Relaxed structures: Hf4ZrC5

Films of Hf4ZrC5 with (110) faces were cut to different thicknesses. Each has the bulk's composition, and bare surfaces. Indices refer to the conventional cell of the ordered crystal (I4/m). On the cubic axes of the simpler crystal in which Zr and Hf aren't told apart, (110) is of the type {210}. The in-plane lattice was held at the bulk's, and all atoms relaxed.

The (110) surface of Hf4ZrC5 (I4/m), 5.2 Å film, relaxed in r2SCAN:
10
Lattice="4.6549 0 0 -2.3274 5.2044 0 0 0 17.1547" pbc="T T F"
C 2.327 1.137 6.587
Hf 0 1.154 6.644
C 0 3.006 7.572
Hf 2.327 3.058 7.568
C 0 0 8.577
Zr 2.327 0 8.577
Hf 0 2.146 9.587
C 2.327 2.199 9.583
Hf 2.327 4.051 10.511
C 0 4.068 10.568

The (110) surface of Hf4ZrC5 (I4/m), 5.2 Å film, relaxed in PBEsol:
10
Lattice="4.6198 0 0 -2.3099 5.1649 0 0 0 17.1547" pbc="T T F"
C 2.31 1.124 6.597
Hf 0 1.134 6.653
C 0 2.991 7.567
Hf 2.31 3.045 7.577
C 0 0 8.577
Zr 2.31 0 8.577
Hf 0 2.12 9.578
C 2.31 2.174 9.588
Hf 2.31 4.031 10.502
C 0 4.041 10.557

The (110) surface of Hf4ZrC5 (I4/m), 10.3 Å film, relaxed in r2SCAN:
20
Lattice="4.6549 0 0 -2.3274 5.2044 0 0 0 22.3196" pbc="T T F"
C 2.327 1.202 6.55
Hf 0 1.202 6.595
C 0 3.036 7.582
Hf 2.327 3.066 7.646
C 0 0.001 8.433
Zr 0 5.183 8.446
Hf 0 2.087 9.644
C 2.327 2.105 9.619
C 0 4.164 10.665
Hf 2.327 4.177 10.675
Hf 2.327 1.027 11.644
C 0 1.04 11.655
Hf 0 3.117 12.676
C 2.327 3.099 12.701
Zr 0 0.021 13.873
C 0 5.203 13.887
Hf 2.327 2.138 14.674
C 0 2.168 14.738
Hf 0 4.003 15.724
C 2.327 4.003 15.77

The (110) surface of Hf4ZrC5 (I4/m), 10.3 Å film, relaxed in PBEsol:
20
Lattice="4.6198 0 0 -2.3099 5.1649 0 0 0 22.3196" pbc="T T F"
Hf 0 1.171 6.624
C 2.31 1.183 6.577
C 0 3.015 7.59
Hf 2.31 3.047 7.667
Zr 0 5.146 8.49
C -2.31 5.164 8.467
C 2.31 2.086 9.626
Hf 0 2.068 9.654
C 0 4.132 10.66
Hf 2.31 4.144 10.671
Hf 2.31 1.021 11.649
C 0 1.033 11.659
Hf 0 3.097 12.666
C 2.31 3.079 12.693
Zr 0 0.019 13.829
C 2.31 0.001 13.853
C 0 2.15 14.73
Hf 2.31 2.118 14.653
Hf 0 3.994 15.695
C 2.31 3.982 15.743

The (110) surface of Hf4ZrC5 (I4/m), 20.7 Å film, relaxed in r2SCAN:
40
Lattice="4.6549 0 0 -2.3274 5.2044 0 0 0 32.6495" pbc="T T F"
C 2.327 1.203 6.508
Hf 0 1.191 6.556
C 0 3.034 7.532
Hf 2.327 3.06 7.601
C 0 0 8.395
Zr 0 5.178 8.42
Hf 0 2.094 9.615
C 2.327 2.11 9.574
C 0 4.159 10.605
Hf 2.327 4.165 10.627
C 0 1.039 11.611
Hf 2.327 1.029 11.629
Hf 0 3.128 12.695
C 2.327 3.116 12.671
C 2.327 0.002 13.723
Zr 2.327 5.201 13.735
C 0 2.095 14.764
Hf 2.327 2.083 14.76
Hf 0 4.165 15.809
C 2.327 4.16 15.816
Hf 0 1.039 16.841
C 2.327 1.044 16.834
C 0 3.11 17.886
Hf 2.327 3.122 17.889
Zr 2.327 0.003 18.914
C 2.327 5.203 18.927
Hf 0 2.076 19.954
C 2.327 2.089 19.978
C 0 4.165 21.038
Hf 2.327 4.175 21.02
C 0 1.045 22.045
Hf 2.327 1.039 22.023
Hf 0 3.111 23.034
C 2.327 3.094 23.075
Zr 0 0.027 24.229
C 2.327 0 24.254
Hf 2.327 2.144 25.048
C 0 2.17 25.117
Hf 0 4.014 26.094
C 2.327 4.001 26.142

The (110) surface of Hf4ZrC5 (I4/m), 20.7 Å film, relaxed in PBEsol:
40
Lattice="4.6198 0 0 -2.3099 5.1649 0 0 0 32.6495" pbc="T T F"
Hf 0 1.163 6.626
C 2.31 1.184 6.577
C 0 3.014 7.585
Hf 2.31 3.043 7.662
Zr 0 5.142 8.499
C -2.31 5.164 8.47
C 2.31 2.09 9.623
Hf 0 2.075 9.662
C 0 4.13 10.644
Hf 2.31 4.135 10.665
C 0 1.034 11.651
Hf 2.31 1.024 11.668
Hf 0 3.105 12.721
C 2.31 3.093 12.7
C 2.31 0.002 13.743
Zr 2.31 5.162 13.753
C 0 2.078 14.776
Hf 2.31 2.068 14.772
Hf 0 4.134 15.812
C 2.31 4.129 15.819
Hf 0 1.031 16.837
C 2.31 1.036 16.831
C 0 3.087 17.874
Hf 2.31 3.097 17.878
Zr 2.31 0.003 18.896
C 2.31 5.163 18.906
Hf 0 2.06 19.929
C 2.31 2.072 19.949
C 0 4.131 20.999
Hf 2.31 4.141 20.982
C 0 1.035 22.005
Hf 2.31 1.03 21.984
Hf 0 3.09 22.988
C 2.31 3.075 23.027
Zr 0 0.023 24.15
C 2.31 0.001 24.18
Hf 2.31 2.122 24.987
C 0 2.151 25.065
Hf 0 4.002 26.024
C 2.31 3.981 26.073
